Relaxed structures: Hf3ZrN4

The amount of C in Hf3ZrN4 was varied, by putting it in place of one N atom (next to 5 Hf and 1 Zr) in cells of 32, 16 and 8 atoms. In each cell the atoms and the lattice relaxed.

C substituting for N (next to 5 Hf and 1 Zr) in Hf3ZrN4 (I4/mmm), 6.25% C, relaxed in PBE (VASP):
{"group": "I4mm", "cell": {"a": 6.441, "c": 18.258}, "sites": [["C", "2a", 0, 0, 0.1236], ["Hf", "2a", 0, 0, 0.0012], ["Hf", "2a", 0, 0, 0.5009], ["Hf", "4b", 0, 0.5, 0.2502], ["Hf", "8c", 0.2478, 0.2478, 0.125], ["Hf", "8c", 0.2498, 0.2498, 0.875], ["N", "2a", 0, 0, 0.3779], ["N", "2a", 0, 0, 0.6227], ["N", "2a", 0, 0, 0.8763], ["N", "4b", 0, 0.5, 0.127], ["N", "4b", 0, 0.5, 0.373], ["N", "8c", 0.249, 0.249, 0.4997], ["N", "8c", 0.2495, 0.2495, 0.7502], ["Zr", "2a", 0, 0, 0.2491], ["Zr", "2a", 0, 0, 0.7492], ["Zr", "4b", 0, 0.5, 0.4995]]}

C substituting for N (next to 5 Hf and 1 Zr) in Hf3ZrN4 (I4/mmm), 12.5% C, relaxed in PBE (VASP):
16
Lattice="-3.7293 2.6389 -3.2314 3.7293 -2.6389 -3.2314 -3.7238 -5.2625 0" pbc="T T T"
N -2.789 -3.938 -4.844
Hf -4.665 -2.639 -4.83
N -0.938 -1.322 -4.844
Hf -2.787 0.015 -4.83
Zr 1.856 -5.262 -3.231
N -0.034 -3.925 -3.231
Hf -1.852 -2.639 -3.231
N -3.695 -1.334 -3.231
N 1.897 -1.342 -3.231
Zr -0.023 0.016 -3.231
C -1.886 1.335 -3.231
Hf -3.705 2.622 -3.231
N -2.789 -3.938 -1.619
Hf -4.665 -2.639 -1.632
N -0.938 -1.322 -1.619
Hf -2.787 0.015 -1.632

C substituting for N (next to 5 Hf and 1 Zr) in Hf3ZrN4 (I4/mmm), 25% C, relaxed in PBE (VASP):
8
Lattice="1.8691 2.6414 -3.2358 -1.8691 -2.6414 -3.2358 -5.6144 0.0089 0" pbc="T T T"
N -0.938 -1.318 -4.854
Hf -2.807 0.004 -4.854
N -3.713 -1.337 -3.236
Zr -0.033 0.023 -3.236
C -1.894 1.34 -3.236
Hf -3.713 2.627 -3.236
N -0.938 -1.318 -1.618
Hf -2.807 0.004 -1.618
